Relaxed structures: SrPdSb

In SrPdSb, one Sb atom in 8 was replaced by Sn, Pb or Bi. All runs used one cell of 24 atoms, in which the atoms and the lattice relaxed.

SrPdSb (P63/mmc), relaxed in BEEF-vdW (VASP):
{"group": "P6_3/mmc", "cell": {"a": 4.613, "c": 9.223}, "sites": [["Pd", "2d", "1/3", "2/3", 0.75], ["Sb", "2c", "1/3", "2/3", 0.25], ["Sr", "2a", 0, 0, 0]]}

SrPdSb (P63/mmc), relaxed in r2SCAN+rVV10 (our DFT code):
{"group": "P6_3/mmc", "cell": {"a": 4.523, "c": 9.108}, "sites": [["Pd", "2d", "1/3", "2/3", 0.75], ["Sb", "2c", "1/3", "2/3", 0.25], ["Sr", "2a", 0, 0, 0]]}

SrPdSb (P63/mmc), relaxed in HSE06 (our DFT code):
{"group": "P6_3/mmc", "cell": {"a": 4.528, "c": 9.258}, "sites": [["Pd", "2c", "1/3", "2/3", 0.25], ["Sb", "2d", "1/3", "2/3", 0.75], ["Sr", "2a", 0, 0, 0]]}

Sn substituting for Sb in SrPdSb (P63/mmc), 1 in 8, relaxed in r2SCAN (our DFT code):
{"group": "P-6m2", "cell": {"a": 9.107, "c": 9.131}, "sites": [["Pd", "1a", 0, 0, 0], ["Pd", "1f", "2/3", "1/3", 0.5], ["Pd", "3j", 0.001, 0.5005, 0], ["Pd", "3k", 0.1636, 0.3271, 0.5], ["Sb", "1e", "2/3", "1/3", 0], ["Sb", "3j", 0.1659, 0.3319, 0], ["Sb", "3k", 0.0016, 0.5008, 0.5], ["Sn", "1b", 0, 0, 0.5], ["Sr", "2h", "1/3", "2/3", 0.2482], ["Sr", "6n", 0.3428, 0.1714, 0.2506]]}

Sn substituting for Sb in SrPdSb (P63/mmc), 1 in 8, relaxed in PBEsol (our DFT code):
{"group": "P-6m2", "cell": {"a": 9.032, "c": 8.982}, "sites": [["Pd", "1a", 0, 0, 0], ["Pd", "1f", "2/3", "1/3", 0.5], ["Pd", "3j", 0.0011, 0.5005, 0], ["Pd", "3k", 0.1645, 0.3291, 0.5], ["Sb", "1e", "2/3", "1/3", 0], ["Sb", "3j", 0.1659, 0.3319, 0], ["Sb", "3k", 0.0014, 0.5007, 0.5], ["Sn", "1b", 0, 0, 0.5], ["Sr", "2h", "1/3", "2/3", 0.2489], ["Sr", "6n", 0.3422, 0.1711, 0.2515]]}

Sn substituting for Sb in SrPdSb (P63/mmc), 1 in 8, relaxed in BEEF-vdW (VASP):
{"group": "P-6m2", "cell": {"a": 9.268, "c": 9.136}, "sites": [["Pd", "1a", 0, 0, 0], ["Pd", "1f", "2/3", "1/3", 0.5], ["Pd", "3j", 0.0015, 0.5008, 0], ["Pd", "3k", 0.1639, 0.3279, 0.5], ["Sb", "1e", "2/3", "1/3", 0], ["Sb", "3j", 0.1658, 0.3317, 0], ["Sb", "3k", 0.0015, 0.5008, 0.5], ["Sn", "1b", 0, 0, 0.5], ["Sr", "2h", "1/3", "2/3", 0.249], ["Sr", "6n", 0.3442, 0.1721, 0.251]]}

Sn substituting for Sb in SrPdSb (P63/mmc), 1 in 8, relaxed in r2SCAN+rVV10 (our DFT code):
{"group": "P-6m2", "cell": {"a": 9.079, "c": 9.028}, "sites": [["Pd", "1a", 0, 0, 0], ["Pd", "1f", "2/3", "1/3", 0.5], ["Pd", "3j", 0.0012, 0.5006, 0], ["Pd", "3k", 0.1635, 0.327, 0.5], ["Sb", "1e", "2/3", "1/3", 0], ["Sb", "3j", 0.1658, 0.3317, 0], ["Sb", "3k", 0.0018, 0.5009, 0.5], ["Sn", "1b", 0, 0, 0.5], ["Sr", "2h", "1/3", "2/3", 0.2481], ["Sr", "6n", 0.343, 0.1715, 0.251]]}

Sn substituting for Sb in SrPdSb (P63/mmc), 1 in 8, relaxed in HSE06 (our DFT code):
{"group": "P-6m2", "cell": {"a": 9.105, "c": 9.141}, "sites": [["Pd", "1a", 0, 0, 0], ["Pd", "1f", "2/3", "1/3", 0.5], ["Pd", "3j", 0.001, 0.5005, 0], ["Pd", "3k", 0.1633, 0.3265, 0.5], ["Sb", "1e", "2/3", "1/3", 0], ["Sb", "3j", 0.1658, 0.3316, 0], ["Sb", "3k", 0.0014, 0.5007, 0.5], ["Sn", "1b", 0, 0, 0.5], ["Sr", "2h", "1/3", "2/3", 0.2473], ["Sr", "6n", 0.3456, 0.1728, 0.249]]}

Pb substituting for Sb in SrPdSb (P63/mmc), 1 in 8, relaxed in r2SCAN (our DFT code):
{"group": "P-6m2", "cell": {"a": 9.135, "c": 9.113}, "sites": [["Pb", "1b", 0, 0, 0.5], ["Pd", "1a", 0, 0, 0], ["Pd", "1f", "2/3", "1/3", 0.5], ["Pd", "3j", 0.0014, 0.5007, 0], ["Pd", "3k", 0.1676, 0.3352, 0.5], ["Sb", "1e", "2/3", "1/3", 0], ["Sb", "3j", 0.1658, 0.3317, 0], ["Sb", "3k", 0.5002, 0.0003, 0.5], ["Sr", "2h", "1/3", "2/3", 0.249], ["Sr", "6n", 0.3446, 0.1723, 0.2498]]}

Pb substituting for Sb in SrPdSb (P63/mmc), 1 in 8, relaxed in PBEsol (our DFT code):
{"group": "P-6m2", "cell": {"a": 9.061, "c": 8.963}, "sites": [["Pb", "1b", 0, 0, 0.5], ["Pd", "1a", 0, 0, 0], ["Pd", "1f", "2/3", "1/3", 0.5], ["Pd", "3j", 0.0014, 0.5007, 0], ["Pd", "3k", 0.1684, 0.3368, 0.5], ["Sb", "1e", "2/3", "1/3", 0], ["Sb", "3j", 0.1659, 0.3318, 0], ["Sb", "3k", 0.5003, 0.0006, 0.5], ["Sr", "2h", "1/3", "2/3", 0.2498], ["Sr", "6n", 0.3439, 0.172, 0.2506]]}

Pb substituting for Sb in SrPdSb (P63/mmc), 1 in 8, relaxed in BEEF-vdW (VASP):
{"group": "P-6m2", "cell": {"a": 9.301, "c": 9.124}, "sites": [["Pb", "1b", 0, 0, 0.5], ["Pd", "1a", 0, 0, 0], ["Pd", "1f", "2/3", "1/3", 0.5], ["Pd", "3j", 0.002, 0.501, 0], ["Pd", "3k", 0.1686, 0.3373, 0.5], ["Sb", "1e", "2/3", "1/3", 0], ["Sb", "3j", 0.1657, 0.3315, 0], ["Sb", "3k", 0.5005, 0.0009, 0.5], ["Sr", "2h", "1/3", "2/3", 0.25], ["Sr", "6n", 0.3465, 0.1733, 0.2497]]}

Pb substituting for Sb in SrPdSb (P63/mmc), 1 in 8, relaxed in r2SCAN+rVV10 (our DFT code):
{"group": "P-6m2", "cell": {"a": 9.108, "c": 9.006}, "sites": [["Pb", "1b", 0, 0, 0.5], ["Pd", "1a", 0, 0, 0], ["Pd", "1f", "2/3", "1/3", 0.5], ["Pd", "3j", 0.0016, 0.5008, 0], ["Pd", "3k", 0.1674, 0.3348, 0.5], ["Sb", "1e", "2/3", "1/3", 0], ["Sb", "3j", 0.1657, 0.3315, 0], ["Sb", "3k", 0.5, 0.0001, 0.5], ["Sr", "2h", "1/3", "2/3", 0.2491], ["Sr", "6n", 0.3448, 0.1724, 0.2503]]}

Pb substituting for Sb in SrPdSb (P63/mmc), 1 in 8, relaxed in HSE06 (our DFT code):
{"group": "P-6m2", "cell": {"a": 9.133, "c": 9.131}, "sites": [["Pb", "1b", 0, 0, 0.5], ["Pd", "1a", 0, 0, 0], ["Pd", "1f", "2/3", "1/3", 0.5], ["Pd", "3j", 0.0012, 0.5006, 0], ["Pd", "3k", 0.1675, 0.335, 0.5], ["Sb", "1e", "2/3", "1/3", 0], ["Sb", "3j", 0.1657, 0.3314, 0], ["Sb", "3k", 0.5004, 0.0009, 0.5], ["Sr", "2h", "1/3", "2/3", 0.2482], ["Sr", "6n", 0.3475, 0.1738, 0.2482]]}

Bi substituting for Sb in SrPdSb (P63/mmc), 1 in 8, relaxed in r2SCAN (our DFT code):
{"group": "P-6m2", "cell": {"a": 9.106, "c": 9.208}, "sites": [["Bi", "1b", 0, 0, 0.5], ["Pd", "1a", 0, 0, 0], ["Pd", "1f", "2/3", "1/3", 0.5], ["Pd", "3j", 0.0005, 0.5002, 0], ["Pd", "3k", 0.1713, 0.3426, 0.5], ["Sb", "1e", "2/3", "1/3", 0], ["Sb", "3j", 0.1667, 0.3333, 0], ["Sb", "3k", 0.5013, 0.0025, 0.5], ["Sr", "2h", "1/3", "2/3", 0.2505], ["Sr", "6n", 0.3355, 0.1677, 0.2481]]}

Bi substituting for Sb in SrPdSb (P63/mmc), 1 in 8, relaxed in PBEsol (our DFT code):
{"group": "P-6m2", "cell": {"a": 9.03, "c": 9.07}, "sites": [["Bi", "1b", 0, 0, 0.5], ["Pd", "1a", 0, 0, 0], ["Pd", "1f", "2/3", "1/3", 0.5], ["Pd", "3j", 0.0004, 0.5002, 0], ["Pd", "3k", 0.1711, 0.3423, 0.5], ["Sb", "1e", "2/3", "1/3", 0], ["Sb", "3j", 0.1667, 0.3333, 0], ["Sb", "3k", 0.5012, 0.0025, 0.5], ["Sr", "2h", "1/3", "2/3", 0.2507], ["Sr", "6n", 0.3357, 0.1678, 0.2482]]}

Bi substituting for Sb in SrPdSb (P63/mmc), 1 in 8, relaxed in BEEF-vdW (VASP):
{"group": "P-6m2", "cell": {"a": 9.265, "c": 9.232}, "sites": [["Bi", "1b", 0, 0, 0.5], ["Pd", "1a", 0, 0, 0], ["Pd", "1f", "2/3", "1/3", 0.5], ["Pd", "3j", 0.0006, 0.5003, 0], ["Pd", "3k", 0.1719, 0.3438, 0.5], ["Sb", "1e", "2/3", "1/3", 0], ["Sb", "3j", 0.1666, 0.3333, 0], ["Sb", "3k", 0.5014, 0.0029, 0.5], ["Sr", "2h", "1/3", "2/3", 0.2506], ["Sr", "6n", 0.3363, 0.1682, 0.2478]]}

Bi substituting for Sb in SrPdSb (P63/mmc), 1 in 8, relaxed in r2SCAN+rVV10 (our DFT code):
{"group": "P-6m2", "cell": {"a": 9.078, "c": 9.107}, "sites": [["Bi", "1b", 0, 0, 0.5], ["Pd", "1a", 0, 0, 0], ["Pd", "1f", "2/3", "1/3", 0.5], ["Pd", "3j", 0.0005, 0.5002, 0], ["Pd", "3k", 0.1711, 0.3423, 0.5], ["Sb", "1e", "2/3", "1/3", 0], ["Sb", "3j", 0.1667, 0.3333, 0], ["Sb", "3k", 0.5012, 0.0024, 0.5], ["Sr", "2h", "1/3", "2/3", 0.2506], ["Sr", "6n", 0.3353, 0.1677, 0.2483]]}

Bi substituting for Sb in SrPdSb (P63/mmc), 1 in 8, relaxed in HSE06 (our DFT code):
{"group": "P-6m2", "cell": {"a": 9.09, "c": 9.259}, "sites": [["Bi", "1b", 0, 0, 0.5], ["Pd", "1a", 0, 0, 0], ["Pd", "1f", "2/3", "1/3", 0.5], ["Pd", "3j", 0.0006, 0.5003, 0], ["Pd", "3k", 0.1714, 0.3428, 0.5], ["Sb", "1e", "2/3", "1/3", 0], ["Sb", "3j", 0.1666, 0.3333, 0], ["Sb", "3k", 0.5015, 0.003, 0.5], ["Sr", "2h", "1/3", "2/3", 0.25], ["Sr", "6n", 0.3357, 0.1679, 0.2477]]}
